Relaxed structures: Nb4AlC3

The amount of Ga in Nb4AlC3 was varied, by putting it in place of one Al atom in cells of 48 and 32 atoms. In each cell the atoms and the lattice relaxed.

Ga substituting for Al in Nb4AlC3 (P63/mmc), 16.7% Ga, relaxed in r2SCAN (VASP):
{"group": "P-62m", "cell": {"a": 5.442, "c": 24.235}, "sites": [["Al", "2c", "1/3", "2/3", 0], ["Al", "3g", 0, 0.3334, 0.5], ["C", "2e", 0, 0, 0.3581], ["C", "4h", "1/3", "2/3", 0.3581], ["C", "6i", 0, 0.3337, 0.1411], ["C", "6i", 0, 0.6668, 0.2496], ["Ga", "1a", 0, 0, 0], ["Nb", "2e", 0, 0, 0.1945], ["Nb", "4h", "1/3", "2/3", 0.1943], ["Nb", "6i", 0, 0.3334, 0.3048], ["Nb", "6i", 0, 0.6667, 0.4069], ["Nb", "6i", 0, 0.6675, 0.0923]]}

Ga substituting for Al in Nb4AlC3 (P63/mmc), 16.7% Ga, relaxed in PBEsol (GPAW):
{"group": "P-62m", "cell": {"a": 5.397, "c": 24.085}, "sites": [["Al", "2c", "1/3", "2/3", 0], ["Al", "3g", 0, 0.3334, 0.5], ["C", "2e", 0, 0, 0.3579], ["C", "4h", "1/3", "2/3", 0.358], ["C", "6i", 0, 0.3337, 0.1412], ["C", "6i", 0, 0.6667, 0.2496], ["Ga", "1a", 0, 0, 0], ["Nb", "2e", 0, 0, 0.1946], ["Nb", "4h", "1/3", "2/3", 0.1945], ["Nb", "6i", 0, 0.3334, 0.3046], ["Nb", "6i", 0, 0.6667, 0.4066], ["Nb", "6i", 0, 0.6675, 0.0926]]}
